Tetragonal HfZrGe2O8 from first principles

HfZrGe2O8 was derived from HfGeO4 (I41/a) by replacing 50% of the Hf by Zr in an ordered pattern.

The geometry is from PBEsol (VASP, 520 eV cutoff) under symmetry constraints. Single-point runs followed with the hybrid HSE06@PBE (GPAW) and r2SCAN (VASP). Values from the machine-learned potential MACE-MPA-0+D3(BJ) follow a separate relaxation.

Computing times, on virtual CPUs of a shared server
Method | k-points | One run
PBEsol (VASP) | 6×6×6 | not given
r2SCAN (VASP) | 6×6×6 | not given
HSE06@PBE (GPAW) | 4×4×4 | 9.3 min on 4 CPUs
MACE-MPA-0+D3(BJ) | n/a | under 1 s on 1 CPU
One run is the wall time to compute the 12-atom cell from scratch, at fixed geometry with those k-points, plus any analysis of its bands, orbitals and charges, which differs between methods.

The HSE06@PBE k-mesh misses a band edge, which was reached by a step of 0.21 eV along the PBEsol bands. In PBEsol, the conduction edge lies off the points of symmetry and was only roughly located, which at times puts the electron mass 10% or more off.

Property | Method and value
Band gap (eV) | PBEsol gives 4.03, HSE06@PBE gives 6.10, r2SCAN gives 4.72
Formation energy (eV/atom) | PBEsol gives −2.720, MACE-MPA-0+D3(BJ) gives −2.820
Volume per atom (Å³) | PBEsol gives 10.30, MACE-MPA-0+D3(BJ) gives 10.55
Bulk modulus (GPa) | MACE-MPA-0+D3(BJ) gives 220
Harmonic-mean electron mass (m_e) | PBEsol gives 0.832

In PBEsol the gap is indirect; the valence edge is mainly O p; the conduction edge is mainly Zr d and Ge s.

At 0 K, MACE-MPA-0+D3(BJ) finds no imaginary vibration at the zone centre.

Tetragonal, I-4 (No. 82), with a = 4.855 Å, c = 10.487 Å
O 8g (0.268, 0.324, 0.1677), 8g (0.327, 0.232, 0.4164)
Ge 2a (0, 0, 0), 2c (0, 1/2, 1/4)
Zr 2b (0, 0, 1/2)
Hf 2d (1/2, 0, 1/4)

Hf has 8 O at 2.12 to 2.24 Å; Zr has 8 O at 2.14 to 2.26 Å; Ge has 4 O at 1.78 Å.